Relaxed structures: BaGa4O7

The amount of Ge in BaGa4O7 was varied, by putting it in place of one Ga atom (site 1 of 2) in cells of 48 and 24 atoms. In each cell the atoms and the lattice relaxed.

BaGa4O7 (Pmn21), relaxed in BEEF-vdW (VASP):
{"group": "Pmn2_1", "cell": {"a": 13.391, "b": 5.366, "c": 5.123}, "sites": [["Ba", "2a", 0, 0.1583, 0.0051], ["Ga", "4b", 0.118, 0.675, 0.4821], ["Ga", "4b", 0.2492, 0.1839, 0.4676], ["O", "2a", 0, 0.8116, 0.364], ["O", "4b", 0.127, 0.733, 0.8395], ["O", "4b", 0.1298, 0.3401, 0.3965], ["O", "4b", 0.2292, 0.8525, 0.334]]}

Ge substituting for Ga (site 1 of 2) in BaGa4O7 (Pmn21), 6.25% Ge, relaxed in r2SCAN (our DFT code):
48
Lattice="0.0169 -5.2577 -5.0248 -0.0297 5.2468 -5.0133 13.1228 -0.0579 0.0168" pbc="T T T"
O 3.508 -0.817 -9.206
O 9.626 -0.836 -9.243
Ba 6.588 0.878 -7.456
Ga 11.544 1.661 -7.463
Ga 3.24 -1.04 -7.36
Ga 9.864 -1.045 -7.385
Ge 1.543 1.664 -7.419
O 1.645 -1.817 -6.972
O 11.475 -1.828 -7.048
O 0.019 1.001 -6.87
O 8.24 -1.518 -6.747
O 4.885 -1.4 -6.715
O 10.109 0.716 -6.717
O 2.932 0.764 -6.696
Ga 3.334 -4.311 -4.854
Ga 9.849 -4.313 -4.878
Ga 5.027 -1.696 -4.906
Ga 8.117 -1.733 -4.925
Ba 13.046 -0.982 -4.936
Ga 9.838 0.946 -4.867
Ga 5.009 3.539 -4.892
Ga 8.09 3.521 -4.919
Ba 12.96 4.2 -4.928
Ga 3.265 0.965 -4.807
O 4.893 -3.474 -4.479
O 8.281 -3.501 -4.478
O 8.253 1.745 -4.509
O 4.859 1.76 -4.483
O 11.5 -3.851 -4.256
O 6.586 -0.953 -4.344
O 6.56 4.28 -4.309
O 3.508 -0.805 -4.189
O 9.628 -0.823 -4.221
O 1.613 1.418 -4.214
O 11.477 1.429 -4.243
O 1.69 -3.821 -4.147
Ba 6.616 0.887 -2.46
Ga 9.846 -1.015 -2.364
Ga 11.576 1.64 -2.411
Ga 1.49 1.666 -2.394
Ga 3.296 -0.989 -2.337
O 1.701 -1.879 -1.988
O 11.444 -1.821 -2.016
O 13.081 0.827 -1.796
O 8.222 -1.489 -1.726
O 4.92 -1.442 -1.695
O 2.967 0.74 -1.656
O 10.064 0.751 -1.711

Ge substituting for Ga (site 1 of 2) in BaGa4O7 (Pmn21), 6.25% Ge, relaxed in PBEsol (our DFT code):
48
Lattice="0.0202 -5.2525 -5.0155 -0.0348 5.2363 -4.9985 13.1237 -0.0683 0.019" pbc="T T T"
O 9.645 -0.867 -9.233
O 3.494 -0.841 -9.188
Ba 6.591 0.817 -7.454
Ga 9.868 -1.056 -7.363
Ge 1.539 1.666 -7.396
Ga 11.544 1.654 -7.448
Ga 3.235 -1.045 -7.331
O 11.494 -1.82 -7.023
O 1.628 -1.807 -6.938
O 0.011 0.988 -6.842
O 8.227 -1.519 -6.744
O 4.897 -1.391 -6.703
O 10.092 0.719 -6.711
O 2.949 0.772 -6.68
Ga 9.849 -4.317 -4.865
Ga 8.119 -1.75 -4.917
Ga 5.03 -1.71 -4.891
Ba 13.043 -0.952 -4.941
Ga 9.837 0.935 -4.851
Ga 5.007 3.521 -4.874
Ga 8.087 3.497 -4.907
Ba 12.934 4.217 -4.93
Ga 3.34 -4.31 -4.832
Ga 3.266 0.957 -4.782
O 8.27 -3.521 -4.453
O 8.237 1.716 -4.487
O 4.91 -3.488 -4.443
O 4.87 1.739 -4.448
O 11.518 -3.868 -4.259
O 6.591 -0.954 -4.331
O 6.56 4.268 -4.286
O 3.498 -0.827 -4.181
O 9.647 -0.848 -4.223
O 1.596 1.391 -4.207
O 11.491 1.414 -4.243
O 1.68 -3.823 -4.147
Ba 6.62 0.833 -2.476
Ga 9.849 -1.021 -2.356
Ga 11.578 1.637 -2.406
Ga 1.485 1.667 -2.383
Ga 3.295 -0.986 -2.319
O 1.686 -1.859 -1.961
O 11.46 -1.813 -2.003
O 13.076 0.806 -1.78
O 8.208 -1.482 -1.733
O 4.937 -1.423 -1.695
O 2.981 0.758 -1.655
O 10.048 0.759 -1.717

Ge substituting for Ga (site 1 of 2) in BaGa4O7 (Pmn21), 6.25% Ge, relaxed in BEEF-vdW (VASP):
48
Lattice="0.0104 -5.3844 -5.1552 -0.0212 5.3718 -5.142 13.3953 -0.0393 0.0142" pbc="T T T"
O 9.791 -0.835 -9.455
O 3.607 -0.825 -9.425
Ba 6.72 0.81 -7.744
Ga 11.783 1.729 -7.658
Ga 10.068 -1.035 -7.568
Ge 1.591 1.724 -7.618
Ga 3.312 -1.044 -7.548
O 1.701 -1.854 -7.157
O 11.69 -1.857 -7.224
O 0.034 1.073 -7.052
O 8.415 -1.479 -6.899
O 4.98 -1.395 -6.872
O 10.357 0.743 -6.863
O 2.978 0.785 -6.851
Ba 13.337 -0.903 -5.154
Ba 13.24 4.429 -5.151
Ga 8.292 -1.777 -5.062
Ga 8.274 3.599 -5.053
Ga 3.396 -4.424 -4.977
Ga 10.047 -4.418 -4.997
Ga 5.12 -1.755 -5.048
Ga 10.045 0.963 -4.985
Ga 5.108 3.611 -5.034
Ga 3.336 0.98 -4.926
O 4.973 -3.556 -4.602
O 8.46 -3.572 -4.603
O 4.944 1.81 -4.595
O 8.443 1.797 -4.623
O 6.714 -1.031 -4.454
O 6.698 4.332 -4.426
O 11.723 -3.98 -4.338
O 3.61 -0.813 -4.279
O 9.792 -0.823 -4.302
O 1.657 1.412 -4.301
O 11.709 1.425 -4.328
O 1.73 -3.925 -4.238
Ba 6.747 0.817 -2.614
Ga 1.533 1.73 -2.464
Ga 11.807 1.713 -2.482
Ga 3.362 -0.991 -2.398
Ga 10.051 -1.012 -2.418
O 1.747 -1.916 -2.05
O 11.67 -1.85 -2.067
O 13.357 0.938 -1.835
O 8.402 -1.468 -1.748
O 5.009 -1.433 -1.725
O 2.998 0.752 -1.675
O 10.309 0.771 -1.726

Ge substituting for Ga (site 1 of 2) in BaGa4O7 (Pmn21), 12.5% Ge, relaxed in r2SCAN (our DFT code):
24
Lattice="0.0146 0.0122 5.0554 -0.0434 5.2695 0.0128 -13.1342 0.1069 -0.0378" pbc="T T T"
Ga -3.283 1.033 0.112
Ga -5.03 3.616 0.07
Ga -8.123 3.663 0.106
Ba -0.233 4.284 0.069
Ga -9.831 1.049 0.184
O -4.85 1.846 0.508
O -8.257 1.879 0.522
O -1.631 1.513 0.742
O -6.555 4.385 0.683
O -3.508 4.529 0.778
O -9.642 4.558 0.839
O -11.498 1.515 0.868
Ba -6.496 0.969 2.538
Ge -11.61 1.763 2.619
Ga -1.568 1.751 2.563
Ga -3.299 4.328 2.643
Ga -9.881 4.34 2.688
O -1.678 3.535 2.965
O -11.493 3.476 3.055
O -0.006 0.988 3.213
O -3.013 0.818 3.311
O -4.911 3.848 3.301
O -10.239 0.834 3.377
O -8.241 3.99 3.352

Ge substituting for Ga (site 1 of 2) in BaGa4O7 (Pmn21), 12.5% Ge, relaxed in PBEsol (our DFT code):
24
Lattice="0.0183 0.0161 5.0416 -0.0478 5.2556 0.0169 -13.1289 0.1176 -0.0474" pbc="T T T"
Ga -3.282 1.04 0.111
Ga -5.03 3.606 0.065
Ga -8.119 3.65 0.107
Ba -0.262 4.292 0.057
Ga -9.825 1.052 0.192
O -4.864 1.832 0.519
O -8.236 1.864 0.538
O -1.614 1.516 0.722
O -6.552 4.388 0.686
O -9.656 4.532 0.83
O -3.486 4.505 0.759
O -11.506 1.516 0.851
Ba -6.492 0.938 2.511
Ga -1.562 1.758 2.55
Ge -11.608 1.775 2.612
Ga -3.298 4.322 2.636
Ga -9.881 4.338 2.691
O -1.661 3.548 2.959
O -11.506 3.495 3.068
O -0.012 0.973 3.22
O -3.03 0.842 3.284
O -4.928 3.854 3.277
O -8.224 3.996 3.335
O -10.207 0.862 3.359

Ge substituting for Ga (site 1 of 2) in BaGa4O7 (Pmn21), 12.5% Ge, relaxed in BEEF-vdW (VASP):
24
Lattice="0.0128 0.0141 5.1797 -0.0318 5.3895 0.0148 -13.3984 0.0781 -0.0332" pbc="T T T"
Ga -3.349 1.029 0.137
Ga -8.289 3.71 0.095
Ga -5.117 3.673 0.07
Ga -10.03 1.046 0.191
O -8.439 1.905 0.543
O -4.935 1.876 0.527
O -6.687 4.419 0.698
O -1.669 1.489 0.795
O -3.601 4.624 0.835
O -11.72 1.519 0.904
O -9.809 4.649 0.87
Ba -6.641 0.891 2.516
Ga -1.603 1.793 2.633
Ge -11.832 1.798 2.679
Ga -3.355 4.43 2.729
Ga -10.068 4.438 2.752
O -11.701 3.541 3.123
O -1.719 3.602 3.06
O -13.39 1.133 3.262
O -3.039 0.818 3.431
O -4.997 3.974 3.409
O -8.408 4.078 3.445
O -10.451 0.837 3.471
Ba -0.195 4.469 5.169
